Computed properties of Mg2Zn4TeSSe4 (C2/m)

This crystal was modelled from MgCd2SSe2 (Immm; itself made from CdSe by substitution) by replacing 50% of the S by Te in an ordered pattern, then replacing Cd by Zn.

The DFT code relaxed the cell in r2SCAN, with the DFT code's soft PAW datasets, plane waves to 500 eV, Gaussian smearing of 0.1 eV. A copy was also relaxed with PBEsol and the machine-learned potential PET-MAD-S 1.6.

Computing times, on virtual CPUs of a shared Intel Xeon server
Method | k-points | One run
r2SCAN | 6×5×6 | 2.5 min on 2 CPUs
PBEsol | 6×5×6 | 2.7 min on 1 CPU
r2SCAN+rVV10 | 6×5×6 | 2.7 min on 1 CPU
HSE06 | 6×5×6 | 3.4 min on 8 CPUs
HISS | 6×5×6 | 3.7 min on 8 CPUs
PET-MAD-S 1.6 | n/a | under 1 s on 1 CPU
One run is the wall time to compute the 12-atom cell from scratch, at fixed geometry with those k-points, plus any analysis of its bands, orbitals and charges, which differs between methods.

A machine-learned potential finds that this structure, once disturbed, distorts and gains at least 63 meV per atom. The formation energy's elemental references include the S8 molecule. The density of states is a broadened average over interpolated bands, and can be 20% or more from the value at the Fermi level itself.

The crystal is monoclinic (C2/m). Its primitive cell in POSCAR format:
Mg2Zn4TeSSe4
1.0
3.3357 5.7735 0.0357
-1.1233 -1.9443 -6.2499
-6.6267 -0.0218 -0.0179
Mg Te S Se Zn
2 1 1 4 4
Direct
0.0232 0.4851 0
0.4768 0.0149 0
0.75 0.75 0
0.25 0.25 0
0.0808 0.75 0.6617
0.576 0.25 0.652
0.4192 0.75 0.3383
0.924 0.25 0.348
0.3132 0.4964 0.6585
0.8454 0.0036 0.6585
0.1868 0.0036 0.3415
0.6546 0.4964 0.3415

Property | r2SCAN | PBEsol | PET-MAD-S 1.6
Formation energy (eV/atom) | −0.774 | −0.633 | −0.786
Volume per atom (Å³) | 19.85 | 19.39 | 19.87
Bulk modulus (GPa) | n/a | n/a | 69
Density of states within 0.4 eV of E_F (states/eV per atom) | 0.14 | 0.27 | n/a
Highest phonon at Γ (cm⁻¹) | 307 | 315 | 304

It has no band gap in r2SCAN, and the states at the Fermi level are mainly Se p and Te p.

At 0 K, r2SCAN finds it unstable, with imaginary vibration at the zone centre (down to 91i cm⁻¹).